Relaxed structures: Ti5VN6

Films of Ti5VN6 with (100) faces were cut to different thicknesses. Each has the bulk's composition, and bare surfaces. The in-plane lattice was held at the bulk's, and all atoms relaxed.

Ti5VN6 (C2/m), relaxed in PBEsol (Quantum ESPRESSO):
{"group": "C2/m", "cell": {"a": 12.903, "b": 2.959, "c": 5.91, "beta": 103.24}, "sites": [["N", "4i", 0.0002, 0.5, 0.2518], ["N", "4i", 0.1665, 0, 0.5834], ["N", "4i", 0.1672, 0, 0.0835], ["Ti", "2a", 0, 0, 0], ["Ti", "4i", 0.1642, 0.5, 0.3347], ["Ti", "4i", 0.1643, 0.5, 0.8294], ["V", "2c", 0, 0, 0.5]]}

Ti5VN6 (C2/m), relaxed in LDA (CP2K):
{"group": "C2/m", "cell": {"a": 12.801, "b": 2.937, "c": 5.864, "beta": 103.23}, "sites": [["N", "4i", 0.0002, 0.5, 0.2518], ["N", "4i", 0.1665, 0, 0.5834], ["N", "4i", 0.1672, 0, 0.0835], ["Ti", "2a", 0, 0, 0], ["Ti", "4i", 0.1642, 0.5, 0.3347], ["Ti", "4i", 0.1644, 0.5, 0.8296], ["V", "2c", 0, 0, 0.5]]}

The (100) surface of Ti5VN6 (C2/m), 6.3 Å film, relaxed in r2SCAN (VASP):
12
Lattice="2.9837 0 0 0 5.9602 0 0 0 17.1988" pbc="T T F"
N 1.492 1.49 6.436
N 1.492 4.47 6.413
Ti 0 2.996 6.627
Ti 0 5.945 6.627
Ti 1.492 1.49 8.599
N 0 2.99 8.599
V 1.492 4.47 8.599
N 0 5.951 8.599
Ti 0 2.996 10.571
Ti 0 5.945 10.571
N 1.492 1.49 10.763
N 1.492 4.47 10.786

The (100) surface of Ti5VN6 (C2/m), 6.3 Å film, relaxed in PBEsol (Quantum ESPRESSO):
12
Lattice="2.9585 0 0 0 5.9098 0 0 0 17.1988" pbc="T T F"
N 1.479 1.478 6.443
N 1.479 4.432 6.434
Ti 0 2.967 6.644
Ti 0 5.898 6.644
Ti 1.479 1.478 8.599
N 0 2.971 8.599
V 1.479 4.432 8.599
N 0 5.894 8.599
Ti 0 2.967 10.555
Ti 0 5.898 10.555
N 1.479 1.478 10.755
N 1.479 4.432 10.764

The (100) surface of Ti5VN6 (C2/m), 6.3 Å film, relaxed in LDA (CP2K):
12
Lattice="2.9367 0 0 0 5.8645 0 0 0 17.1988" pbc="T T F"
N 1.468 1.466 6.468
N 1.468 4.398 6.457
Ti 0 2.945 6.654
Ti 0 5.852 6.654
Ti 1.468 1.466 8.599
N 0 2.948 8.599
V 1.468 4.398 8.599
N 0 5.849 8.599
Ti 0 2.945 10.545
Ti 0 5.852 10.545
N 1.468 1.466 10.731
N 1.468 4.398 10.742

The (100) surface of Ti5VN6 (C2/m), 12.6 Å film, relaxed in r2SCAN (VASP):
24
Lattice="2.9837 0 0 0 5.9602 0 0 0 23.4784" pbc="T T F"
N 1.492 1.493 6.421
N 1.492 4.473 6.384
Ti 0 3.001 6.591
Ti 0 5.947 6.594
Ti 1.492 1.502 8.593
N 0 2.989 8.557
V 1.492 4.463 8.577
N 0 5.956 8.554
Ti 0 3.002 10.631
Ti 0 5.94 10.615
N 1.492 1.49 10.705
N 1.492 4.471 10.707
Ti 1.492 1.469 12.847
N 0 2.98 12.773
N 0 5.96 12.771
Ti 1.492 4.491 12.863
V 0 0.008 14.902
N 1.492 1.481 14.922
Ti 0 2.969 14.886
N 1.492 4.475 14.924
Ti 1.492 1.47 16.887
Ti 1.492 4.484 16.884
N 0 2.977 17.058
N 0 5.958 17.094

The (100) surface of Ti5VN6 (C2/m), 12.6 Å film, relaxed in PBEsol (Quantum ESPRESSO):
24
Lattice="2.9585 0 0 0 5.9098 0 0 0 23.4784" pbc="T T F"
N 1.479 4.434 6.442
N 1.479 1.479 6.462
Ti 0 2.969 6.641
Ti 0 5.899 6.645
Ti 1.479 1.486 8.629
N 0 2.97 8.588
V 1.479 4.426 8.617
N 0 5.898 8.589
Ti 0 2.971 10.647
Ti 0 5.895 10.638
N 1.479 1.478 10.718
N 1.479 4.434 10.712
Ti 1.479 1.461 12.831
N 0 2.955 12.76
Ti 1.479 4.448 12.84
N 0 5.909 12.767
Ti 0 2.947 14.85
V 0 0.007 14.861
N 1.479 1.463 14.89
N 1.479 4.444 14.889
Ti 1.479 1.463 16.837
Ti 1.479 4.443 16.834
N 0 2.954 17.017
N 0 5.909 17.037

The (100) surface of Ti5VN6 (C2/m), 12.6 Å film, relaxed in LDA (CP2K):
24
Lattice="2.9367 0 0 0 5.8645 0 0 0 23.4784" pbc="T T F"
N 1.468 1.47 6.51
N 1.468 4.402 6.492
Ti 0 2.949 6.676
Ti 0 5.856 6.678
N 0 2.949 8.611
V 1.468 4.396 8.644
N 0 5.854 8.611
Ti 1.468 1.475 8.656
Ti 0 5.85 10.649
N 1.468 1.466 10.728
Ti 0 2.949 10.66
N 1.468 4.4 10.72
Ti 1.468 1.45 12.819
N 0 2.932 12.751
Ti 1.468 4.413 12.83
N 0 5.864 12.759
V 0 0.002 14.834
Ti 0 2.924 14.822
N 1.468 1.45 14.868
N 1.468 4.409 14.867
Ti 1.468 1.45 16.803
Ti 1.468 4.408 16.8
N 0 2.929 16.968
N 0 5.861 16.987

The (100) surface of Ti5VN6 (C2/m), 18.8 Å film, relaxed in r2SCAN (VASP):
36
Lattice="2.9837 0 0 0 5.9602 0 0 0 29.758" pbc="T T F"
N 1.492 1.497 6.404
N 1.492 4.477 6.368
Ti 0 3.005 6.572
Ti 0 5.95 6.576
N 0 2.993 8.537
N 0 5.959 8.535
Ti 1.492 1.508 8.577
V 1.492 4.462 8.564
Ti 0 3.005 10.614
Ti 0 5.945 10.602
N 1.492 1.495 10.681
N 1.492 4.474 10.68
N 0 0.003 12.752
Ti 1.492 1.474 12.818
N 0 2.985 12.754
Ti 1.492 4.493 12.833
V 0 0 14.879
N 1.492 1.487 14.877
Ti 0 2.98 14.879
N 1.492 4.474 14.881
Ti 1.492 1.468 16.925
Ti 1.492 4.487 16.94
N 0 2.976 17.004
N 0 5.958 17.006
N 1.492 1.487 19.078
Ti 0 2.956 19.144
N 1.492 4.466 19.077
Ti 0 0.016 19.156
N 0 0.002 21.223
V 1.492 1.499 21.194
N 0 2.968 21.221
Ti 1.492 4.453 21.181
Ti 0 0.011 23.182
Ti 0 2.956 23.186
N 1.492 1.483 23.39
N 1.492 4.464 23.354

The (100) surface of Ti5VN6 (C2/m), 18.8 Å film, relaxed in PBEsol (Quantum ESPRESSO):
36
Lattice="2.9585 0 0 0 5.9098 0 0 0 29.758" pbc="T T F"
N 1.479 4.435 6.447
N 1.479 1.48 6.468
Ti 0 2.971 6.644
Ti 0 5.899 6.648
Ti 1.479 1.488 8.634
N 0 2.97 8.591
V 1.479 4.424 8.624
N 0 5.899 8.592
Ti 0 5.897 10.646
N 1.479 1.48 10.72
Ti 0 2.972 10.653
N 1.479 4.434 10.71
N 0 0.001 12.778
Ti 1.479 1.465 12.833
N 0 2.957 12.771
Ti 1.479 4.447 12.841
V 0 0 14.879
N 1.479 1.467 14.88
Ti 0 2.955 14.879
N 1.479 4.443 14.878
Ti 1.479 1.463 16.917
Ti 1.479 4.446 16.925
N 0 0 16.98
N 0 2.953 16.987
N 1.479 1.476 19.048
N 1.479 4.431 19.038
Ti 0 0.013 19.112
Ti 0 2.939 19.105
V 1.479 1.486 21.133
Ti 1.479 4.422 21.124
N 0 0.011 21.166
N 0 2.94 21.167
Ti 0 0.011 23.11
Ti 0 2.939 23.114
N 1.479 1.475 23.311
N 1.479 4.43 23.29

The (100) surface of Ti5VN6 (C2/m), 18.8 Å film, relaxed in LDA (CP2K):
36
Lattice="2.9367 0 0 0 5.8645 0 0 0 29.758" pbc="T T F"
N 1.468 1.469 6.539
N 1.468 4.401 6.517
Ti 0 2.949 6.701
Ti 0 5.854 6.704
N 0 2.948 8.637
N 0 5.854 8.638
Ti 1.468 1.474 8.685
V 1.468 4.395 8.672
Ti 0 2.949 10.689
N 1.468 4.4 10.741
Ti 0 5.852 10.681
N 1.468 1.468 10.752
N 0 0.001 12.795
Ti 1.468 1.453 12.843
N 0 2.935 12.788
Ti 1.468 4.414 12.852
V 0 0 14.879
N 1.468 1.456 14.88
Ti 0 2.932 14.879
N 1.468 4.409 14.878
Ti 1.468 1.451 16.906
Ti 1.468 4.412 16.915
N 0 0 16.963
N 0 2.93 16.97
N 1.468 1.465 19.017
N 1.468 4.397 19.006
Ti 0 0.013 19.077
Ti 0 2.916 19.069
N 0 0.011 21.12
V 1.468 1.47 21.086
N 0 2.917 21.121
Ti 1.468 4.391 21.073
Ti 0 0.011 23.054
Ti 0 2.916 23.057
N 1.468 1.464 23.241
N 1.468 4.396 23.219
